Relaxed structures: ZnSe

One point defect at a time was put into ZnSe: Zn vacancy; Se vacancy; Se interstitial. The perfect cell has 32 atoms. Its lattice was held, and the atoms relaxed.

A neutral Zn vacancy in ZnSe (F-43m), 32-atom cell, spin-polarized, relaxed in PBE (VASP):
{"group": "I-43m", "cell": {"a": 11.474}, "sites": [["Se", "8c", 0.1199, 0.1199, 0.1199], ["Se", "24g", 0.1251, 0.1251, 0.6261], ["Zn", "6b", 0, 0, 0.5], ["Zn", "24g", 0.0041, 0.2469, 0.2469]]}

A neutral Se vacancy in ZnSe (F-43m), 32-atom cell, relaxed in PBE (VASP):
{"group": "Fmm2", "cell": {"a": 16.226, "b": 16.226, "c": 11.474}, "sites": [["Se", "4a", 0, 0, 0.7486], ["Se", "8b", 0.25, 0.25, 0.2514], ["Se", "8c", 0, 0.2494, 0.2435], ["Se", "8d", 0.2366, 0, 0.2411], ["Se", "16e", 0.1239, 0.1218, 0.9988], ["Se", "16e", 0.1277, 0.1243, 0.5009], ["Zn", "8c", 0, 0.1264, 0.8733], ["Zn", "8c", 0, 0.1472, 0.3968], ["Zn", "8d", 0.0789, 0, 0.1334], ["Zn", "8d", 0.1299, 0, 0.6313], ["Zn", "16e", 0.1286, 0.2463, 0.1212], ["Zn", "16e", 0.2475, 0.1202, 0.8702]]}

A neutral Se interstitial in ZnSe (F-43m), 32-atom cell, relaxed in PBE (VASP):
33
Lattice="-5.7368 -5.7368 -5.7368 -5.7368 5.7368 5.7368 -5.7368 5.7368 -5.7368" pbc="T T T"
Se -10.235 1.517 -7.05
Zn -8.635 0.11 -5.778
Zn -5.824 -2.788 -5.691
Zn -5.873 2.811 -5.734
Zn -14.717 5.67 -5.726
Zn -11.587 2.993 -5.637
Se -7.215 -4.238 -4.259
Se -4.45 -1.277 -4.274
Se -7.215 1.415 -4.259
Se -12.95 1.499 -4.26
Se -9.893 4.193 -4.279
Se -9.979 -1.277 -4.245
Se -4.534 4.194 -4.239
Se -13.974 6.832 -3.664
Zn -11.515 0.081 -2.867
Zn -14.314 2.991 -2.883
Zn -8.605 -2.788 -2.827
Zn -8.556 2.81 -2.783
Zn -11.184 5.669 -2.792
Zn -5.831 5.784 -2.819
Zn -3.152 -2.559 -2.692
Zn -5.794 0.11 -2.741
Se -4.194 1.517 -1.469
Se -1.451 -1.375 -1.42
Se -10.149 1.516 -1.411
Se -12.883 4.405 -1.439
Se -7.241 4.362 -1.361
Se -10.017 7.254 -1.37
Se -7.283 -1.331 -1.344
Zn -5.542 3.177 -0.088
Zn -2.862 0.047 0.037
Zn -8.651 5.819 0.085
Se -6.192 1.094 0.884
